InGaSe2 (P-3m1)

The starting structure is that of InSe (P6_3/mmc), with 1/2 of the In replaced by Ga in one ordered arrangement.

The geometry is from PBE+D3(BJ) (VASP, 450 eV cutoff) under symmetry constraints. Single-point runs followed with the hybrid HSE06@PBE (GPAW). Values from the machine-learned potential PET-OMat-S+D3(BJ) follow a separate relaxation.

Computing times, on virtual CPUs of a shared server
Method | k-points | One run
PBE+D3(BJ) (VASP) | 8×8×2 | not given
r2SCAN+D3(BJ) (GPAW) | 8×8×2 | 5 min on 2 CPUs
HSE06@PBE (GPAW) | 4×4×1 | 40 s on 2 CPUs
PET-OMat-S+D3(BJ) | n/a | under 1 s on 1 CPU
One run is the wall time to compute the 8-atom cell from scratch, at fixed geometry with those k-points, plus any analysis of its bands, orbitals and charges, which differs between methods.

data_InGaSe2
_symmetry_space_group_name_H-M 'P-3m1'
_symmetry_Int_Tables_number 164
_cell_length_a 3.893
_cell_length_b 3.893
_cell_length_c 16.411
_cell_angle_alpha 90
_cell_angle_beta 90
_cell_angle_gamma 120
loop_
_atom_site_label
_atom_site_fract_x
_atom_site_fract_y
_atom_site_fract_z
Ga1 0.3333 0.6667 0.1644
Se1 0.6667 0.3333 0.4073
Se2 0.6667 0.3333 0.0953
In1 0.3333 0.6667 0.3242

At 0 K, PBE+D3(BJ) finds no imaginary vibration at the zone centre.

Property | Method and value
Band gap (eV) | PBE+D3(BJ) gives 0.41, HSE06@PBE gives 1.08
Formation energy (eV/atom) | PBE+D3(BJ) gives −0.491, PET-OMat-S+D3(BJ) gives −0.498
Volume per atom (Å³) | PBE+D3(BJ) gives 26.93, PET-OMat-S+D3(BJ) gives 26.99
Bulk modulus (GPa) | PBE+D3(BJ) gives 28, PET-OMat-S+D3(BJ) gives 30
Harmonic-mean electron mass (m_e) | PBE+D3(BJ) gives 0.080
Harmonic-mean hole mass (m_e) | PBE+D3(BJ) gives 0.14

In PBE+D3(BJ) the gap is direct; the valence edge is mainly Se p.